Relaxed structures: Co6GaAl5

In Co6GaAl5, every Co atom was replaced by Ni or Ir. Each began in the structure of Co6GaAl5, and the atoms and the lattice relaxed within its symmetry.

Ir6GaAl5 (Cmmm), relaxed in PBEsol:
{"group": "Cmmm", "cell": {"a": 4.236, "b": 12.711, "c": 5.983}, "sites": [["Al", "2c", 0, 0.5, 0.5], ["Al", "4i", 0, 0.1674, 0], ["Al", "4j", 0, 0.1669, 0.5], ["Ga", "2b", 0, 0.5, 0], ["Ir", "4k", 0, 0, 0.2509], ["Ir", "8n", 0, 0.333, 0.2506]]}

Ir6GaAl5 (Cmmm), held on the lattice of Co6GaAl5, relaxed in r2SCAN:
{"group": "Cmmm", "cell": {"a": 3.998, "b": 11.991, "c": 5.652}, "sites": [["Al", "2c", 0, 0.5, 0.5], ["Al", "4i", 0, 0.1671, 0], ["Al", "4j", 0, 0.1667, 0.5], ["Ga", "2b", 0, 0.5, 0], ["Ir", "4k", 0, 0, 0.2515], ["Ir", "8n", 0, 0.3328, 0.2508]]}

Ir6GaAl5 (Cmmm), held on the lattice of Co6GaAl5, relaxed in PBEsol:
{"group": "Cmmm", "cell": {"a": 3.995, "b": 11.986, "c": 5.65}, "sites": [["Al", "2c", 0, 0.5, 0.5], ["Al", "4i", 0, 0.1671, 0], ["Al", "4j", 0, 0.1667, 0.5], ["Ga", "2b", 0, 0.5, 0], ["Ir", "4k", 0, 0, 0.2514], ["Ir", "8n", 0, 0.3328, 0.2508]]}
